Relaxed structures: Cd2MnSbO6

In Cd2MnSbO6, one Cd atom in 8 was replaced by Cu, Zn or Hg. All runs used one cell of 40 atoms, in which the atoms and the lattice relaxed.

Cd2MnSbO6 (C2/m), spin-polarized, not the ground state, relaxed in HSE06:
{"group": "C2/m", "cell": {"a": 9.597, "b": 5.418, "c": 5.266, "beta": 121.5}, "sites": [["Cd", "4i", 0.2474, 0.5, 0.2202], ["Mn", "2a", 0, 0, 0], ["O", "4i", 0.2271, 0.5, 0.6064], ["O", "8j", 0.0651, 0.245, 0.8188], ["Sb", "2d", 0, 0.5, 0.5]]}

Cu substituting for Cd in Cd2MnSbO6 (C2/m), 1 in 8, spin-polarized, not the ground state, relaxed in r2SCAN (doubtful):
40
Lattice="-2.7748 5.4182 4.4904 -2.7748 -5.4182 4.4904 9.5241 0 -0.0152" pbc="T T T"
Mn 0.051 0 0.093
Cd 6.486 0 0.985
O 1.394 0 1.89
Sb 3.309 0 2.263
O 0.527 -2.837 2.743
O 5.233 0 2.731
O 0.527 2.837 2.743
Cd 5.018 -2.718 3.471
Cd 5.018 2.718 3.471
O 3.098 -4.036 3.634
O -1.54 -1.281 3.648
O -1.54 1.281 3.648
O 3.098 4.036 3.634
O -1.658 -4.079 3.691
O 3.137 -1.401 3.688
O 3.137 1.401 3.688
O -1.658 4.079 3.691
Cu 0.025 0 3.824
Mn 1.952 -2.697 4.426
Mn 1.952 2.697 4.426
Mn -2.75 0 4.473
O 0.831 -1.322 5.166
O 0.831 1.322 5.166
O 5.633 -4.082 5.281
O 0.842 -4.026 5.317
O 5.662 -1.331 5.268
O 5.662 1.331 5.268
O 0.842 4.026 5.317
O 5.633 4.082 5.281
Cd -1.039 -2.738 5.485
Cd 3.754 0 5.471
Cd -1.039 2.738 5.485
O 3.504 -2.726 6.229
O -1.29 0 6.202
O 3.504 2.726 6.229
Sb -4.128 -2.708 6.729
Sb 0.592 0 6.705
Sb -4.128 2.708 6.729
O 2.469 0 7.182
Cd -2.515 0 7.974

Cu substituting for Cd in Cd2MnSbO6 (C2/m), 1 in 8, spin-polarized, not the ground state, relaxed in PBEsol:
40
Lattice="-2.7872 5.4447 4.4931 -2.7872 -5.4447 4.4931 9.3539 0 -0.1467" pbc="T T T"
Mn 0.029 0 0.065
Cd 6.338 0 0.891
O 1.273 0 1.823
Sb -1.372 -2.716 2.249
Sb 3.227 0 2.212
Sb -1.372 2.716 2.249
O 5.179 0 2.702
O 0.543 -2.831 2.771
O 0.543 2.831 2.771
Cd 4.875 -2.743 3.364
Cu 0.078 0 3.408
Cd 4.875 2.743 3.364
O 2.975 -4.065 3.581
O 3.025 -1.411 3.629
O -1.592 -1.285 3.641
O -1.592 1.285 3.641
O 3.025 1.411 3.629
O 2.975 4.065 3.581
O -1.686 -4.105 3.698
O -1.686 4.105 3.698
Mn 1.868 -2.719 4.407
Mn 1.868 2.719 4.407
Mn -2.758 0 4.474
O 5.452 -4.103 5.151
O 0.782 -1.387 5.19
O 5.49 -1.338 5.161
O 5.49 1.338 5.161
O 0.782 1.387 5.19
O 5.452 4.103 5.151
O 0.754 -4.06 5.265
O 0.754 4.06 5.265
Cd 3.601 0 5.4
Cd -1.095 -2.691 5.462
Cd -1.095 2.691 5.462
O 3.27 -2.736 6.071
O -1.42 0 6.119
O 3.27 2.736 6.071
Sb 0.5 0 6.613
O 2.4 0 7.169
Cd -2.565 0 7.941

Cu substituting for Cd in Cd2MnSbO6 (C2/m), 1 in 8, spin-polarized, not the ground state, relaxed in r2SCAN+rVV10:
40
Lattice="-2.7724 5.4044 4.4828 -2.7724 -5.4044 4.4828 9.4714 0 -0.0426" pbc="T T T"
Mn 0.042 0 0.085
Cd 6.442 0 0.965
O 1.358 0 1.896
Sb 3.28 0 2.253
O 0.524 -2.833 2.74
O 5.208 0 2.719
O 0.524 2.833 2.74
Cd 4.981 -2.713 3.438
Cd 4.981 2.713 3.438
O 3.07 -4.029 3.612
O -1.535 -1.274 3.634
O -1.535 1.274 3.634
O 3.07 4.029 3.612
O -1.663 -4.067 3.684
O 3.111 -1.398 3.671
O 3.111 1.398 3.671
O -1.663 4.067 3.684
Cu 0.033 0 3.769
Mn 1.934 -2.697 4.412
Mn 1.934 2.697 4.412
Mn -2.748 0 4.458
O 0.813 -1.317 5.149
O 0.813 1.317 5.149
O 5.583 -4.071 5.245
O 5.618 -1.329 5.231
O 5.618 1.329 5.231
O 5.583 4.071 5.245
O 0.819 -4.019 5.303
O 0.819 4.019 5.303
Cd 3.716 0 5.449
Cd -1.051 -2.719 5.472
Cd -1.051 2.719 5.472
O 3.456 -2.717 6.185
O -1.312 0 6.174
O 3.456 2.717 6.185
Sb -4.124 -2.7 6.715
Sb 0.571 0 6.675
Sb -4.124 2.7 6.715
O 2.447 0 7.167
Cd -2.521 0 7.951

Zn substituting for Cd in Cd2MnSbO6 (C2/m), 1 in 8, spin-polarized, not the ground state, relaxed in r2SCAN:
40
Lattice="-2.7631 5.4216 4.4744 -2.7631 -5.4216 4.4744 9.5287 0 0.0126" pbc="T T T"
Mn 0.003 0 0.032
Cd 6.488 0 0.997
O 1.373 0 1.972
Sb -1.356 -2.71 2.236
Sb -1.356 2.71 2.236
Sb 3.326 0 2.284
O 0.529 -2.807 2.744
O 5.244 0 2.745
O 0.529 2.807 2.744
Cd 5.019 -2.715 3.487
Cd 5.019 2.715 3.487
O 3.099 -4.044 3.644
O -1.524 -1.279 3.634
Zn 0.219 0 3.57
O -1.524 1.279 3.634
O 3.099 4.044 3.644
O -1.65 -4.086 3.685
O 3.145 -1.4 3.705
O 3.145 1.4 3.705
O -1.65 4.086 3.685
Mn 1.965 -2.71 4.446
Mn 1.965 2.71 4.446
Mn -2.716 0 4.454
O 0.859 -1.333 5.187
O 0.859 1.333 5.187
O 5.641 -4.087 5.286
O 0.822 -4.041 5.322
O 5.688 -1.334 5.281
O 5.688 1.334 5.281
O 0.822 4.041 5.322
O 5.641 4.087 5.286
Cd -1.027 -2.679 5.46
Cd 3.786 0 5.484
Cd -1.027 2.679 5.46
O 3.518 -2.72 6.233
O -1.274 0 6.185
O 3.518 2.72 6.233
Sb 0.615 0 6.681
O 2.495 0 7.196
Cd -2.497 0 7.953

Zn substituting for Cd in Cd2MnSbO6 (C2/m), 1 in 8, spin-polarized, not the ground state, relaxed in PBEsol:
40
Lattice="-2.7504 5.4168 4.4761 -2.7504 -5.4168 4.4761 9.489 0 0.0152" pbc="T T T"
Mn 0.003 0 0.032
Cd 6.454 0 0.994
O 1.35 0 1.967
Sb -1.351 -2.708 2.238
Sb -1.351 2.708 2.238
Sb 3.312 0 2.286
O 0.549 -2.803 2.75
O 0.549 2.803 2.75
O 5.243 0 2.752
Cd 5.004 -2.713 3.496
Cd 5.004 2.713 3.496
O -1.513 -1.27 3.648
Zn 0.225 0 3.577
O -1.513 1.27 3.648
O -1.636 -4.09 3.703
O 3.093 -4.034 3.662
O 3.137 -1.406 3.72
O 3.137 1.406 3.72
O 3.093 4.034 3.662
O -1.636 4.09 3.703
Mn 1.955 -2.709 4.446
Mn 1.955 2.709 4.446
Mn -2.703 0 4.456
O 0.852 -1.337 5.174
O 0.852 1.337 5.174
O 5.611 -4.092 5.278
O 0.819 -4.029 5.311
O 5.663 -1.326 5.272
O 5.663 1.326 5.272
O 0.819 4.029 5.311
O 5.611 4.092 5.278
Cd -1.026 -2.677 5.458
Cd 3.766 0 5.482
Cd -1.026 2.677 5.458
O 3.485 -2.713 6.235
O -1.288 0 6.187
O 3.485 2.713 6.235
Sb 0.615 0 6.686
O 2.506 0 7.204
Cd -2.481 0 7.965

Zn substituting for Cd in Cd2MnSbO6 (C2/m), 1 in 8, spin-polarized, not the ground state, relaxed in r2SCAN+rVV10:
40
Lattice="-2.7633 5.4056 4.4691 -2.7633 -5.4056 4.4691 9.4781 0 -0.0191" pbc="T T T"
Mn 0.004 0 0.033
Cd 6.448 0 0.976
O 1.348 0 1.95
Sb 3.3 0 2.266
O 0.526 -2.8 2.743
O 5.218 0 2.728
O 0.526 2.8 2.743
Cd 4.984 -2.708 3.454
Cd 4.984 2.708 3.454
O 3.071 -4.033 3.622
O -1.531 -1.275 3.625
Zn 0.207 0 3.554
O -1.531 1.275 3.625
O 3.071 4.033 3.622
O -1.655 -4.073 3.678
O 3.116 -1.395 3.682
O 3.116 1.395 3.682
O -1.655 4.073 3.678
Mn 1.944 -2.703 4.43
Mn -2.72 0 4.445
Mn 1.944 2.703 4.43
O 0.84 -1.328 5.168
O 5.641 -1.331 5.246
O 0.84 1.328 5.168
O 5.641 1.331 5.246
O 5.592 -4.074 5.25
O 0.802 -4.029 5.303
O 0.802 4.029 5.303
O 5.592 4.074 5.25
Cd -1.043 -2.67 5.45
Cd 3.744 0 5.459
Cd -1.043 2.67 5.45
O 3.467 -2.712 6.188
O -1.296 0 6.16
O 3.467 2.712 6.188
Sb -4.121 -2.703 6.702
Sb 0.591 0 6.659
Sb -4.121 2.703 6.702
O 2.469 0 7.177
Cd -2.507 0 7.932

Zn substituting for Cd in Cd2MnSbO6 (C2/m), 1 in 8, spin-polarized, not the ground state, relaxed in HSE06:
40
Lattice="-2.7463 5.4138 4.4526 -2.7463 -5.4138 4.4526 9.5622 0 0.0691" pbc="T T T"
Mn 0.004 0 0.031
Cd 6.522 0 1.024
O 1.414 0 1.988
Sb -1.347 -2.705 2.228
Sb -1.347 2.705 2.228
Sb 3.353 0 2.297
O 0.531 -2.793 2.721
O 5.257 0 2.744
O 0.531 2.793 2.721
Cd 5.051 -2.707 3.525
Cd 5.051 2.707 3.525
O -1.511 -1.279 3.626
Zn 0.243 0 3.575
O -1.511 1.279 3.626
O -1.63 -4.082 3.671
O 3.13 -4.037 3.656
O 3.173 -1.398 3.715
O 3.173 1.398 3.715
O 3.13 4.037 3.656
O -1.63 4.082 3.671
Mn 1.992 -2.706 4.444
Mn -2.689 0 4.447
Mn 1.992 2.706 4.444
O 0.89 -1.335 5.191
O 0.89 1.335 5.191
O 5.693 -4.082 5.315
O 0.856 -4.034 5.314
O 5.739 -1.331 5.313
O 5.739 1.331 5.313
O 0.856 4.034 5.314
O 5.693 4.082 5.315
Cd -0.992 -2.679 5.438
Cd -0.992 2.679 5.438
Cd 3.836 0 5.488
O -1.226 0 6.194
O 3.589 -2.716 6.276
O 3.589 2.716 6.276
Sb 0.655 0 6.677
O 2.527 0 7.175
Cd -2.467 0 7.937

Hg substituting for Cd in Cd2MnSbO6 (C2/m), 1 in 8, spin-polarized, not the ground state, relaxed in r2SCAN:
40
Lattice="-2.7923 5.4301 4.5055 -2.7923 -5.4301 4.5055 9.5864 0 -0.0138" pbc="T T T"
Cd 6.553 0 0.991
O 1.528 0 1.704
Sb 3.422 0 2.248
O 0.495 -2.748 2.746
O 5.31 0 2.748
O 0.495 2.748 2.746
Hg 0.268 0 3.435
Cd 5.043 -2.718 3.493
Cd 5.043 2.718 3.493
O -1.669 -4.103 3.687
O 3.132 -4.048 3.691
O 3.133 -1.384 3.674
O -1.689 -1.35 3.702
O -1.689 1.35 3.702
O 3.133 1.384 3.674
O 3.132 4.048 3.691
O -1.669 4.103 3.687
Mn 2.006 -2.718 4.505
Mn -2.799 0 4.517
Mn 2.006 2.718 4.505
O 0.878 -4.051 5.315
O 5.664 -4.095 5.308
O 5.65 -1.326 5.309
O 5.65 1.326 5.309
O 0.878 4.051 5.315
O 5.664 4.095 5.308
O 0.881 -1.407 5.354
O 0.881 1.407 5.354
Cd -1.037 -2.716 5.503
Cd 3.739 0 5.496
Cd -1.037 2.716 5.503
O 3.5 -2.713 6.244
O 3.5 2.713 6.244
O -1.29 0 6.255
Sb 5.395 -2.71 6.744
Sb 5.395 2.71 6.744
Sb 0.601 0 6.756
O 2.5 0 7.258
Cd -2.546 0 8.005
Mn 3.985 0 8.976

Hg substituting for Cd in Cd2MnSbO6 (C2/m), 1 in 8, spin-polarized, not the ground state, relaxed in PBEsol:
40
Lattice="-2.7817 5.427 4.5083 -2.7817 -5.427 4.5083 9.5368 0 -0.0218" pbc="T T T"
Cd 6.512 0 0.981
O 1.495 0 1.696
Sb 3.403 0 2.246
O 5.303 0 2.749
O 0.514 -2.744 2.752
O 0.514 2.744 2.752
Hg 0.269 0 3.442
Cd 5.02 -2.715 3.494
Cd 5.02 2.715 3.494
O -1.658 -4.107 3.701
O 3.119 -4.039 3.701
O 3.12 -1.391 3.687
O -1.679 -1.341 3.721
O -1.679 1.341 3.721
O 3.12 1.391 3.687
O 3.119 4.039 3.701
O -1.658 4.107 3.701
Mn 1.992 -2.716 4.503
Mn -2.787 0 4.523
Mn 1.992 2.716 4.503
O 5.625 -4.1 5.288
O 0.864 -4.042 5.3
O 0.865 -1.414 5.338
O 5.611 -1.319 5.292
O 5.611 1.319 5.292
O 0.865 1.414 5.338
O 0.864 4.042 5.3
O 5.625 4.1 5.288
Cd -1.042 -2.718 5.501
Cd 3.711 0 5.489
Cd -1.042 2.718 5.501
O 3.453 -2.714 6.238
O 3.453 2.714 6.238
O -1.314 0 6.251
Sb 5.362 -2.711 6.74
Sb 5.362 2.711 6.74
Sb 0.591 0 6.755
O 2.505 0 7.26
Cd -2.534 0 8.012
Mn 3.955 0 8.97

Hg substituting for Cd in Cd2MnSbO6 (C2/m), 1 in 8, spin-polarized, not the ground state, relaxed in r2SCAN+rVV10:
40
Lattice="-2.7929 5.4146 4.5007 -2.7929 -5.4146 4.5007 9.5324 0 -0.0485" pbc="T T T"
Cd 6.509 0 0.969
O 1.502 0 1.682
Sb 3.395 0 2.228
O 0.494 -2.741 2.748
O 5.28 0 2.731
O 0.494 2.741 2.748
Hg 0.258 0 3.421
Cd 5.006 -2.709 3.459
Cd 5.006 2.709 3.459
O 3.101 -1.38 3.649
O 3.101 1.38 3.649
O -1.674 -4.09 3.679
O 3.1 -4.038 3.666
O -1.693 -1.347 3.696
O -1.693 1.347 3.696
O 3.1 4.038 3.666
O -1.674 4.09 3.679
Mn 1.978 -2.71 4.481
Mn -2.798 0 4.514
Mn 1.978 2.71 4.481
O 5.615 -4.082 5.271
O 0.855 -4.041 5.295
O 0.857 -1.402 5.333
O 5.6 -1.323 5.272
O 5.6 1.323 5.272
O 0.857 1.402 5.333
O 0.855 4.041 5.295
O 5.615 4.082 5.271
Cd -1.055 -2.71 5.494
Cd 3.695 0 5.468
Cd -1.055 2.71 5.494
O 3.447 -2.706 6.199
O -1.317 0 6.226
O 3.447 2.706 6.199
Sb 5.34 -2.703 6.702
Sb 0.572 0 6.731
Sb 5.34 2.703 6.702
O 2.47 0 7.236
Cd -2.557 0 7.982
Mn 3.93 0 8.932

Hg substituting for Cd in Cd2MnSbO6 (C2/m), 1 in 8, spin-polarized, not the ground state, relaxed in HSE06:
40
Lattice="-2.7743 5.4224 4.4824 -2.7743 -5.4224 4.4824 9.6137 0 0.0417" pbc="T T T"
Cd 6.582 0 1.018
O 1.558 0 1.742
Sb 3.443 0 2.265
O 0.494 -2.74 2.72
O 0.494 2.74 2.72
O 5.322 0 2.751
Hg 0.28 0 3.441
Cd 5.072 -2.714 3.527
Cd 5.072 2.714 3.527
O -1.652 -4.097 3.672
O 3.163 -4.042 3.703
O 3.164 -1.383 3.689
O -1.667 -1.344 3.684
O -1.667 1.344 3.684
O 3.164 1.383 3.689
O 3.163 4.042 3.703
O -1.652 4.097 3.672
Mn 2.039 -2.714 4.511
Mn 6.832 0 4.532
Mn 2.039 2.714 4.511
O 5.709 -4.09 5.333
O 0.91 -4.044 5.313
O 0.913 -1.403 5.347
O 5.698 -1.324 5.332
O 5.698 1.324 5.332
O 0.913 1.403 5.347
O 0.91 4.044 5.313
O 5.709 4.09 5.333
Cd -1.003 -2.709 5.479
Cd 3.789 0 5.501
Cd -1.003 2.709 5.479
O 3.563 -2.708 6.279
O -1.239 0 6.263
O 3.563 2.708 6.279
Sb 0.643 0 6.749
Sb 5.449 -2.706 6.764
Sb 5.449 2.706 6.764
O 2.532 0 7.238
Cd -2.512 0 7.989
Mn 4.048 0 8.986
